Relaxed structures: Hf2NiCu3Al2

Films of Hf2NiCu3Al2 with (11-20) faces were cut to different thicknesses. Each has the bulk's composition, and bare surfaces. The in-plane lattice was held at the bulk's, and all atoms relaxed.

The (11-20) surface of Hf2NiCu3Al2 (P3m1), 4.1 Å film, relaxed in r2SCAN:
16
Lattice="7.9055 0 0 0 7.1935 0 0 0 15.0714" pbc="T T F"
Cu 1.29 1.285 6.28
Cu 6.596 1.31 6.279
Cu 5.228 3.51 6.299
Ni 2.581 3.502 6.528
Al 1.97 5.957 6.481
Al 5.933 5.999 6.502
Hf 3.927 1.132 6.872
Hf 7.902 3.683 6.891
Hf 7.902 0.086 8.18
Hf 3.927 4.729 8.199
Ni 2.581 7.099 8.544
Al 1.97 2.36 8.591
Al 5.933 2.402 8.57
Cu 1.29 4.882 8.791
Cu 6.596 4.906 8.792
Cu 5.228 7.106 8.772

The (11-20) surface of Hf2NiCu3Al2 (P3m1), 4.1 Å film, relaxed in PBEsol:
16
Lattice="7.8514 0 0 0 7.1757 0 0 0 15.0714" pbc="T T F"
Cu 1.278 1.287 6.288
Cu 6.554 1.311 6.288
Cu 5.186 3.497 6.303
Ni 2.567 3.488 6.529
Al 1.958 5.942 6.472
Al 5.891 5.985 6.498
Hf 3.901 1.134 6.868
Hf 7.848 3.667 6.888
Hf 7.848 0.079 8.184
Hf 3.901 4.722 8.203
Ni 2.567 7.076 8.543
Al 1.958 2.354 8.6
Al 5.891 2.397 8.573
Cu 1.278 4.875 8.783
Cu 6.554 4.899 8.783
Cu 5.186 7.085 8.768

The (11-20) surface of Hf2NiCu3Al2 (P3m1), 6.2 Å film, relaxed in r2SCAN:
24
Lattice="7.9055 0 0 0 7.1935 0 0 0 17.1427" pbc="T T F"
Al 2.109 5.964 6.437
Al 5.883 6.002 6.375
Cu 1.248 1.206 6.495
Cu 6.591 1.231 6.481
Cu 5.223 3.579 6.477
Ni 2.588 3.563 6.64
Hf 7.899 3.614 6.595
Hf 3.898 1.242 6.71
Hf 0 0.021 8.571
Al 1.913 2.38 8.571
Al 5.963 2.405 8.571
Hf 3.9 4.721 8.571
Cu 1.272 4.871 8.571
Cu 6.603 4.857 8.571
Ni 2.598 7.143 8.571
Cu 5.247 7.121 8.571
Hf 3.898 1.242 10.433
Ni 2.588 3.563 10.502
Hf 7.899 3.614 10.547
Cu 1.248 1.206 10.648
Cu 6.591 1.231 10.661
Cu 5.223 3.579 10.666
Al 2.109 5.964 10.706
Al 5.883 6.002 10.768

The (11-20) surface of Hf2NiCu3Al2 (P3m1), 6.2 Å film, relaxed in PBEsol:
24
Lattice="7.8514 0 0 0 7.1757 0 0 0 17.1427" pbc="T T F"
Al 2.083 5.95 6.435
Al 5.853 5.989 6.379
Cu 1.233 1.207 6.498
Cu 6.548 1.236 6.488
Cu 5.179 3.567 6.484
Ni 2.578 3.549 6.646
Hf 7.847 3.612 6.59
Hf 3.871 1.234 6.711
Hf 0 0.016 8.571
Al 1.895 2.37 8.571
Al 5.925 2.401 8.571
Hf 3.876 4.714 8.571
Cu 6.562 4.842 8.571
Cu 1.262 4.854 8.571
Ni 2.587 7.122 8.571
Cu 5.208 7.102 8.571
Hf 3.871 1.234 10.432
Ni 2.578 3.549 10.497
Cu 1.233 1.207 10.644
Hf 7.847 3.612 10.552
Cu 6.548 1.236 10.654
Cu 5.179 3.567 10.659
Al 2.083 5.95 10.707
Al 5.853 5.989 10.763

The (11-20) surface of Hf2NiCu3Al2 (P3m1), 8.3 Å film, relaxed in r2SCAN:
32
Lattice="7.9055 0 0 0 7.1935 0 0 0 19.2141" pbc="T T F"
Al 5.913 6.009 6.425
Cu 1.256 1.221 6.485
Cu 6.587 1.25 6.464
Hf 0.011 3.612 6.527
Cu 5.229 3.579 6.503
Al 2.059 5.959 6.474
Ni 2.593 3.566 6.645
Hf 3.892 1.242 6.652
Hf 7.896 0.008 8.523
Al 1.962 2.388 8.586
Al 5.966 2.398 8.558
Cu 1.252 4.809 8.583
Hf 3.899 4.759 8.587
Cu 6.613 4.809 8.555
Ni 2.598 7.173 8.567
Cu 5.221 7.164 8.574
Cu 1.252 1.212 10.631
Hf 3.899 1.162 10.627
Ni 2.598 3.577 10.647
Cu 5.221 3.568 10.64
Al 1.962 5.985 10.628
Cu 6.613 1.212 10.659
Hf 7.896 3.605 10.691
Al 5.966 5.994 10.656
Hf 3.892 4.839 12.562
Ni 2.593 7.162 12.569
Hf 0.011 0.016 12.687
Al 2.059 2.362 12.74
Cu 1.256 4.818 12.729
Cu 5.229 7.176 12.711
Al 5.913 2.412 12.789
Cu 6.587 4.847 12.75

The (11-20) surface of Hf2NiCu3Al2 (P3m1), 8.3 Å film, relaxed in PBEsol:
32
Lattice="7.8514 0 0 0 7.1757 0 0 0 19.2141" pbc="T T F"
Al 5.869 5.994 6.425
Cu 1.243 1.222 6.491
Cu 6.545 1.252 6.471
Hf 0.01 3.608 6.535
Cu 5.186 3.568 6.51
Al 2.049 5.947 6.47
Hf 3.866 1.237 6.659
Ni 2.582 3.554 6.652
Hf 7.842 0.009 8.519
Al 1.945 2.38 8.592
Al 5.924 2.391 8.563
Hf 3.874 4.746 8.585
Cu 1.239 4.796 8.581
Cu 6.571 4.797 8.557
Cu 5.182 7.144 8.576
Ni 2.587 7.152 8.567
Cu 1.239 1.209 10.633
Hf 3.874 1.158 10.629
Ni 2.587 3.564 10.647
Cu 5.182 3.556 10.638
Al 1.945 5.968 10.622
Cu 6.571 1.209 10.657
Hf 7.842 3.596 10.695
Al 5.924 5.979 10.651
Hf 3.866 4.824 12.555
Ni 2.582 7.142 12.562
Hf 0.01 0.02 12.679
Al 2.049 2.36 12.744
Cu 1.243 4.81 12.723
Cu 6.545 4.84 12.743
Cu 5.186 7.156 12.704
Al 5.869 2.407 12.789

The (11-20) surface of Hf2NiCu3Al2 (P3m1), 10.4 Å film, relaxed in r2SCAN:
40
Lattice="7.9055 0 0 0 7.1935 0 0 0 21.2854" pbc="T T F"
Cu 6.592 1.252 6.446
Al 5.827 6.023 6.427
Cu 1.267 1.229 6.469
Hf 0.016 3.62 6.53
Cu 5.227 3.578 6.509
Al 2.126 5.964 6.462
Hf 3.897 1.245 6.649
Ni 2.594 3.564 6.644
Hf 0.001 0.008 8.475
Cu 6.606 4.817 8.537
Al 1.958 2.382 8.594
Al 5.977 2.39 8.562
Hf 3.893 4.749 8.579
Cu 1.259 4.818 8.571
Ni 2.599 7.18 8.574
Cu 5.214 7.172 8.6
Cu 1.241 1.167 10.643
Hf 3.893 1.195 10.643
Cu 6.621 1.175 10.643
Ni 2.581 3.594 10.643
Cu 5.209 3.586 10.643
Hf 7.889 3.589 10.643
Al 2.002 5.995 10.643
Al 5.97 5.984 10.643
Al 1.958 2.382 12.692
Al 5.977 2.39 12.723
Hf 3.893 4.749 12.706
Cu 1.259 4.818 12.714
Cu 6.606 4.817 12.748
Ni 2.599 7.18 12.711
Cu 5.214 7.172 12.686
Hf 0.001 0.008 12.81
Hf 3.897 1.245 14.636
Ni 2.594 3.564 14.641
Cu 1.267 1.229 14.816
Cu 6.592 1.252 14.84
Hf 0.016 3.62 14.755
Cu 5.227 3.578 14.776
Al 2.126 5.964 14.823
Al 5.827 6.023 14.859

The (11-20) surface of Hf2NiCu3Al2 (P3m1), 10.4 Å film, relaxed in PBEsol:
40
Lattice="7.8514 0 0 0 7.1757 0 0 0 21.2854" pbc="T T F"
Al 5.796 6.009 6.43
Cu 1.251 1.231 6.478
Cu 6.551 1.257 6.457
Hf 0.015 3.618 6.541
Cu 5.185 3.567 6.515
Al 2.102 5.953 6.465
Hf 3.87 1.238 6.658
Ni 2.583 3.553 6.652
Hf 0.001 0.007 8.479
Cu 6.563 4.804 8.543
Al 1.944 2.375 8.602
Al 5.931 2.384 8.57
Hf 3.868 4.739 8.58
Cu 1.248 4.804 8.576
Ni 2.588 7.16 8.576
Cu 5.177 7.152 8.601
Cu 1.228 1.161 10.643
Hf 3.868 1.19 10.643
Cu 6.578 1.17 10.643
Ni 2.573 3.583 10.643
Cu 5.166 3.576 10.643
Hf 7.835 3.579 10.643
Al 1.991 5.977 10.643
Al 5.926 5.967 10.643
Al 1.944 2.375 12.684
Al 5.931 2.384 12.716
Hf 3.868 4.739 12.706
Cu 1.248 4.804 12.71
Cu 6.563 4.804 12.742
Ni 2.588 7.16 12.709
Cu 5.177 7.152 12.684
Hf 0.001 0.007 12.806
Hf 3.87 1.238 14.628
Ni 2.583 3.553 14.634
Hf 0.015 3.618 14.744
Cu 1.251 1.231 14.807
Cu 6.551 1.257 14.829
Cu 5.185 3.567 14.77
Al 2.102 5.953 14.82
Al 5.796 6.009 14.856
